Relaxed structures: AuCu3Sn4

In AuCu3Sn4, every Cu atom was replaced by Ni or Ag. Each began in the structure of AuCu3Sn4, and the atoms and the lattice relaxed within its symmetry.

AuCu3Sn4 (Pmma), relaxed in vdW-DF-cx (SIESTA):
{"group": "Pmma", "cell": {"a": 5.241, "b": 4.186, "c": 14.621}, "sites": [["Au", "2c", 0, 0, 0.5], ["Cu", "2a", 0, 0, 0], ["Cu", "4j", 0.0015, 0.5, 0.2405], ["Sn", "2e", 0.25, 0, 0.3201], ["Sn", "2e", 0.25, 0, 0.837], ["Sn", "2f", 0.25, 0.5, 0.078], ["Sn", "2f", 0.25, 0.5, 0.5997]]}

AuNi3Sn4 (Pmma), relaxed in PBEsol (VASP):
{"group": "Pmma", "cell": {"a": 5.205, "b": 3.958, "c": 14.061}, "sites": [["Au", "2c", 0, 0, 0.5], ["Ni", "2a", 0, 0, 0], ["Ni", "4j", 0.0011, 0.5, 0.2364], ["Sn", "2e", 0.25, 0, 0.3119], ["Sn", "2e", 0.25, 0, 0.8408], ["Sn", "2f", 0.25, 0.5, 0.0768], ["Sn", "2f", 0.25, 0.5, 0.609]]}

AuNi3Sn4 (Pmma), relaxed in vdW-DF-cx (SIESTA):
{"group": "Pmma", "cell": {"a": 5.24, "b": 3.965, "c": 14.264}, "sites": [["Au", "2c", 0, 0, 0.5], ["Ni", "2a", 0, 0, 0], ["Ni", "4j", 0.0012, 0.5, 0.2356], ["Sn", "2e", 0.25, 0, 0.3133], ["Sn", "2e", 0.25, 0, 0.8417], ["Sn", "2f", 0.25, 0.5, 0.0774], ["Sn", "2f", 0.25, 0.5, 0.6106]]}

AuAg3Sn4 (Pmma), relaxed in PBEsol (VASP):
{"group": "Pmma", "cell": {"a": 5.519, "b": 4.392, "c": 14.837}, "sites": [["Ag", "2a", 0, 0, 0], ["Ag", "4j", 0.0001, 0.5, 0.2501], ["Au", "2c", 0, 0, 0.5], ["Sn", "2e", 0.25, 0, 0.3309], ["Sn", "2e", 0.25, 0, 0.831], ["Sn", "2f", 0.25, 0.5, 0.0806], ["Sn", "2f", 0.25, 0.5, 0.5807]]}

AuAg3Sn4 (Pmma), relaxed in vdW-DF-cx (SIESTA):
{"group": "Pmma", "cell": {"a": 5.576, "b": 4.465, "c": 14.929}, "sites": [["Ag", "2a", 0, 0, 0], ["Ag", "4j", 0.0001, 0.5, 0.2502], ["Au", "2c", 0, 0, 0.5], ["Sn", "2e", 0.25, 0, 0.3302], ["Sn", "2e", 0.25, 0, 0.83], ["Sn", "2f", 0.25, 0.5, 0.0797], ["Sn", "2f", 0.25, 0.5, 0.5798]]}

AuNi3Sn4 (Pmma), held on the lattice of AuCu3Sn4, relaxed in r2SCAN (VASP):
{"group": "Pmma", "cell": {"a": 5.234, "b": 4.176, "c": 14.529}, "sites": [["Au", "2c", 0, 0, 0.5], ["Ni", "2a", 0, 0, 0], ["Ni", "4j", 0.0001, 0.5, 0.2361], ["Sn", "2e", 0.25, 0, 0.3063], ["Sn", "2e", 0.25, 0, 0.8403], ["Sn", "2f", 0.25, 0.5, 0.0757], ["Sn", "2f", 0.25, 0.5, 0.6087]]}

AuNi3Sn4 (Pmma), held on the lattice of AuCu3Sn4, relaxed in PBEsol (VASP):
{"group": "Pmma", "cell": {"a": 5.2, "b": 4.152, "c": 14.437}, "sites": [["Au", "2c", 0, 0, 0.5], ["Ni", "2a", 0, 0, 0], ["Ni", "4j", 0.0002, 0.5, 0.2361], ["Sn", "2e", 0.25, 0, 0.3077], ["Sn", "2e", 0.25, 0, 0.8403], ["Sn", "2f", 0.25, 0.5, 0.0758], ["Sn", "2f", 0.25, 0.5, 0.6082]]}

AuNi3Sn4 (Pmma), held on the lattice of AuCu3Sn4, relaxed in vdW-DF-cx (SIESTA):
{"group": "Pmma", "cell": {"a": 5.241, "b": 4.185, "c": 14.621}, "sites": [["Au", "2c", 0, 0, 0.5], ["Ni", "2a", 0, 0, 0], ["Ni", "4j", 0.0002, 0.5, 0.2357], ["Sn", "2e", 0.25, 0, 0.3085], ["Sn", "2e", 0.25, 0, 0.8405], ["Sn", "2f", 0.25, 0.5, 0.0757], ["Sn", "2f", 0.25, 0.5, 0.6088]]}
